Relaxed structures: Cd2SnO4

One point defect at a time was put into Cd2SnO4: O vacancy (1-fold site); O vacancy (4-fold site); Cd-on-Sn antisite. The perfect cell has 28 atoms. Its lattice was held, and the atoms relaxed.

A neutral O vacancy (4-fold site) in Cd2SnO4 (Pbam), 28-atom cell, relaxed in PBEsol (VASP):
27
Lattice="0 0 6.4139 5.5893 0 3.207 0 9.9525 0" pbc="T T T"
O 1.303 0.403 1.622
Cd 0.286 3.193 1.622
Cd 2.459 8.225 1.623
O 4.805 1.916 3.223
O 1.994 3.078 3.199
Sn 2.738 5.021 3.187
O 3.555 6.923 3.227
O 0.75 8.023 3.214
Sn 5.571 9.946 3.229
O 1.301 0.386 4.829
Cd 3.094 1.753 4.824
Cd 0.317 3.23 4.83
O 4.092 4.607 4.799
O 1.453 5.383 4.84
Cd 5.337 6.646 4.826
Cd 2.462 8.194 4.829
O 4.251 9.572 4.828
O 4.796 1.916 6.431
Sn 2.795 4.996 6.42
O 3.551 6.913 6.43
O 0.755 8.023 6.445
Sn 5.57 9.948 6.428
O 1.996 3.089 6.465
Cd 3.117 1.763 8.038
O 4.109 4.59 8.024
Cd 5.244 6.741 8.037
O 4.261 9.561 8.035

A neutral Cd-on-Sn antisite in Cd2SnO4 (Pbam), 28-atom cell, spin-polarized, relaxed in PBEsol (VASP):
{"group": "C2/m", "cell": {"a": 11.179, "b": 6.414, "c": 9.953, "beta": 90.0}, "sites": [["Cd", "2a", 0, 0, 0], ["Cd", "8j", 0.0312, 0.2501, 0.3235], ["Cd", "8j", 0.2187, 0.2502, 0.8251], ["O", "4i", 0.0652, 0.5, 0.8033], ["O", "4i", 0.0707, 0, 0.7964], ["O", "4i", 0.1837, 0.5, 0.3072], ["O", "4i", 0.1839, 0, 0.3051], ["O", "8j", 0.1233, 0.2638, 0.0368], ["O", "8j", 0.1314, 0.2501, 0.537], ["Sn", "2b", 0, 0.5, 0], ["Sn", "4i", 0.2497, 0, 0.4995]]}
